Relaxed structures: MgCdSSe

A uniaxial stress strained MgCdSSe along [0001]. Positive strain is tensile. Indices refer to the conventional cell of the ordered crystal (R3m). The atoms and the rest of the lattice relaxed, so that the only stress is the imposed one.

MgCdSSe (R3m), -2.4% uniaxial strain along [0001], relaxed in PBEsol (VASP):
{"group": "R3m", "cell": {"a": 4.194, "c": 19.789}, "sites": [["Cd", "3a", 0, 0, 0.5041], ["Mg", "3a", 0, 0, 0.9983], ["S", "3a", 0, 0, 0.8759], ["Se", "3a", 0, 0, 0.3717]]}

MgCdSSe (R3m), -1.2% uniaxial strain along [0001], relaxed in PBEsol (VASP):
{"group": "R3m", "cell": {"a": 4.179, "c": 20.032}, "sites": [["Cd", "3a", 0, 0, 0.4966], ["Mg", "3a", 0, 0, 0.0022], ["S", "3a", 0, 0, 0.1236], ["Se", "3a", 0, 0, 0.6276]]}

MgCdSSe (R3m), +1.2% uniaxial strain along [0001], relaxed in PBEsol (VASP):
{"group": "R3m", "cell": {"a": 4.149, "c": 20.519}, "sites": [["Cd", "3a", 0, 0, 0.5022], ["Mg", "3a", 0, 0, 0.9968], ["S", "3a", 0, 0, 0.8774], ["Se", "3a", 0, 0, 0.3736]]}

MgCdSSe (R3m), +2.4% uniaxial strain along [0001], relaxed in PBEsol (VASP):
{"group": "R3m", "cell": {"a": 4.134, "c": 20.762}, "sites": [["Cd", "3a", 0, 0, 0.4983], ["Mg", "3a", 0, 0, 0.0036], ["S", "3a", 0, 0, 0.1222], ["Se", "3a", 0, 0, 0.6258]]}

MgCdSSe (R3m), +2.4% uniaxial strain along [0001], other dimensions held, relaxed in PBEsol (VASP):
{"group": "R3m", "cell": {"a": 4.163, "c": 20.762}, "sites": [["Cd", "3a", 0, 0, 0.5019], ["Mg", "3a", 0, 0, 0.9966], ["S", "3a", 0, 0, 0.8776], ["Se", "3a", 0, 0, 0.3739]]}
